Computed properties of Ta2WMoC4 (Pmm2)

Ta2WMoC4 was built from Ta2WMoN4 (Pmm2; itself made from WN by substitution) by replacing N by C.

We optimised the atoms and lattice with plane-wave r2SCAN in our DFT code, keeping the symmetry. For comparison we relaxed it with PBEsol (our DFT code).

Computing times, on virtual CPUs of a shared AMD EPYC server
Method | k-points | One run
r2SCAN (our DFT code) | 12×13×4 | 2.4 min on 1 CPU
PBEsol (our DFT code) | 12×13×4 | 87 s on 1 CPU
r2SCAN+rVV10 (VASP) | 12×13×4 | not given
TM (VASP) | 12×13×4 | not given
HSE06 (our DFT code) | 10×11×3 | 89 s on 4 CPUs
PBEsol+DMFT (w2dynamics) | 12×12×4 | not given
One run is the wall time to compute the 8-atom cell from scratch, at fixed geometry with those k-points, plus any analysis of its bands, orbitals and charges, which differs between methods. DMFT's k-points and times are for primitive cells, which can have fewer atoms, and one run covers its bands and all the iterations of its loop.

The formation energy's elemental references include diamond-cubic C. The resistivity is only the part that phonons cause in a perfect, ordered crystal, by the Boltzmann equation with harmonic phonons and no thermal expansion. In tests, half of 74 compounds measured 1.1 to 2 times r2SCAN's value, or 1.2 to 2.1 times PBEsol's, in part from their defects. A quarter measured more, carbides often several times as much, and a few about a third less than was computed. Spin-orbit coupling is left out, and can matter with Ta or W: in tests with Ta, W, Re, Ir and Pt, leaving it out put the resistivity 4 to 36% low. With a mean free path under about 3 nm a real metal's resistivity begins to saturate. That is left out, and may be why PBEsol puts titanium's and vanadium's about 25% high. Vanadium's is 60% high in r2SCAN, which makes its coupling too strong. The mean over directions is the inverse of the mean conductivity, and is near a polycrystal's value.

Formation energy (eV/atom): r2SCAN gives −0.255, PBEsol gives −0.240
Volume per atom (Å³): r2SCAN gives 10.92, PBEsol gives 10.75
Resistivity from phonons at 300 K (mean over directions), in μΩ cm: r2SCAN gives 81.5, PBEsol gives 57.0
Bulk modulus (GPa): PBEsol gives 346

It has no band gap in r2SCAN. It has none in HSE06 either. Dynamical mean-field theory (PBEsol+DMFT in w2dynamics; U = 3.7 eV and J = 0.53 eV on Mo d) describes the paramagnet at 600 K. Such results depend on U and J. The paramagnet is a Fermi liquid. It has a mass enhancement of 1.0 and no large unscreened d moment.

At 0 K, r2SCAN finds no imaginary vibration in a supercell of 400 atoms.

The crystal is orthorhombic (Pmm2). Its primitive cell in extended XYZ format, in Å:
8
Lattice="2.9868 0 0 0 2.8459 0 0 0 10.2817" pbc="T T T"
C 1.493 0 0.847
C 0 0 3.356
C 1.493 0 6.003
C 0 0 8.646
Mo 1.493 1.423 2.524
Ta 0 1.423 5.089
Ta 1.493 1.423 7.773
W 0 1.423 0.035